Relaxed structures: GaAlN2

One point defect at a time was put into GaAlN2: Ga-on-Al antisite (site 1 of 3); Ga vacancy (site 2 of 3). The perfect cell has 24 atoms. Its lattice was held, and the atoms relaxed.

GaAlN2 (Cm), relaxed in PBEsol (VASP):
{"group": "Cm", "cell": {"a": 16.342, "b": 3.146, "c": 5.094, "beta": 90.01}, "sites": [["Al", "2a", 0.2231, 0, 0.5026], ["Al", "2a", 0.2779, 0.5, 0.003], ["Al", "2a", 0.4434, 0, 0.0022], ["Ga", "2a", 0.0557, 0.5, 0.5008], ["Ga", "2a", 0.112, 0, 0.0013], ["Ga", "2a", 0.3878, 0.5, 0.5008], ["N", "2a", 0.0531, 0.5, 0.119], ["N", "2a", 0.1139, 0, 0.619], ["N", "2a", 0.2252, 0, 0.1279], ["N", "2a", 0.2751, 0.5, 0.6278], ["N", "2a", 0.3887, 0.5, 0.1156], ["N", "2a", 0.4441, 0, 0.6301]]}

A neutral Ga-on-Al antisite (site 1 of 3) in GaAlN2 (Cm), 24-atom cell, relaxed in PBEsol (VASP):
24
Lattice="0.0002 -3.1461 5.0935 -0.0002 -3.1461 -5.0935 8.1712 1.5731 0.0004" pbc="T T T"
N 1.817 -3.146 -4.5
Ga 1.824 -3.15 -2.541
Ga 7.266 -3.148 -2.543
Ga 4.527 -1.573 -2.541
N 0.91 -4.721 -1.879
N 3.652 -3.176 -1.886
N 0.919 -1.571 -1.88
N 6.35 -1.572 -1.921
Al 0.925 -4.72 0.014
Ga 6.348 -4.719 -0.004
Al 3.623 -3.143 0.014
Al 0.925 -1.573 0.013
Ga 6.344 -1.573 0.018
Al 3.624 -0.003 0.015
N 4.495 -4.719 0.604
N 1.817 -3.146 0.593
N 7.305 -3.149 0.61
N 4.49 -1.573 0.65
N 7.305 0.003 0.609
Ga 1.827 -3.143 2.552
Ga 7.27 -3.144 2.552
Al 4.526 -1.573 2.557
N 6.313 -1.574 3.144
N 3.653 -3.116 3.208
